Crystal record: Sr2CaFeO6 (Fm-3m)

Sr2CaFeO6 was derived from Ba2CaFeO6 (Fm-3m) by replacing Ba by Sr.

Method
Structure relaxed by r2SCAN in our DFT code. Relaxed separately: the hybrid HSE06 (our DFT code), PBEsol (our DFT code) and the machine-learned potential PET-OMat-S.

Computing times, on virtual CPUs of a shared AMD EPYC server
Method | k-points | One run
r2SCAN (our DFT code) | 6×6×6 | 40 s on 1 CPU
PBEsol (our DFT code) | 6×6×6 | 22 s on 1 CPU
r2SCAN+SOC (VASP) | 6×6×6 | not given
r2SCAN (our DFT code, second run) | 6×6×6 | 30 s on 1 CPU
HSE06 (our DFT code) | 6×6×6 | 37 s on 6 CPUs
HISS (our DFT code) | 6×6×6 | 44 s on 6 CPUs
PET-OMat-S | n/a | under 1 s on 1 CPU
PBEsol+DMFT (w2dynamics) | 12×12×12 | not given
One run is the wall time to compute the 10-atom cell from scratch, at fixed geometry with those k-points, plus any analysis of its bands, orbitals and charges, which differs between methods. DMFT's k-points and times are for primitive cells, which can have fewer atoms, and one run covers its bands and all the iterations of its loop.

A machine-learned potential finds that this structure, once disturbed, distorts and gains at least 12 meV per atom. HSE06 tends to make a metal's bands too wide and its moments too large, so a GGA is often nearer to measurement. The density of states is a broadened average over interpolated bands, and can be 20% or more from the value at the Fermi level itself. Bulk Sr2CaFeO6 was computed with parallel spins. At its relaxed geometry under PBEsol, the lower of two antiparallel starts ends about 35 meV per magnetic atom higher, and no other order was tried.

Structure
Cubic, Fm-3m (No. 225), with a = 8.047 Å
O 24e (0, 0, 0.274)
Ca 4a (0, 0, 0)
Fe 4b (0, 0, 1/2)
Sr 8c (1/4, 1/4, 1/4)

Stability
At 0 K, PBEsol finds it unstable, with imaginary vibration at the zone centre (down to 104i cm⁻¹).

Properties
Formation energy (eV/atom): r2SCAN gives −2.362, HSE06 gives −2.033, PBEsol gives −2.216
Spin moment per atom (μB): r2SCAN gives 0.40, HSE06 gives 0.40, PBEsol gives 0.40
Volume per atom (Å³): r2SCAN gives 13.03, HSE06 gives 12.99, PBEsol gives 12.82, PET-OMat-S gives 13.53
Bulk modulus (GPa): r2SCAN gives 127, PBEsol gives 126, PET-OMat-S gives 111
Density of states within 0.4 eV of E_F (states/eV per atom): r2SCAN gives 0.32, HSE06 gives 0.24, PBEsol gives 0.43
Shear modulus (GPa): r2SCAN gives 56, PBEsol gives 50, PET-OMat-S gives 46
Debye temperature from elasticity (K): r2SCAN gives 489, PBEsol gives 464, PET-OMat-S gives 448

It has no band gap in r2SCAN, and the states at the Fermi level are mainly O p. It has none in HSE06 or HISS either. Dynamical mean-field theory (PBEsol+DMFT in w2dynamics; U = 7.2 eV and J = 0.82 eV on Fe d; a static U of 8 eV on O p) describes the paramagnet at 600 K. Such results depend on U and J, and some true Mott insulators stay metals. The paramagnet is a metal whose carriers scatter off the localised d electrons of Fe, so no mass enhancement is given. It has unscreened d moments of up to 2.7 μB.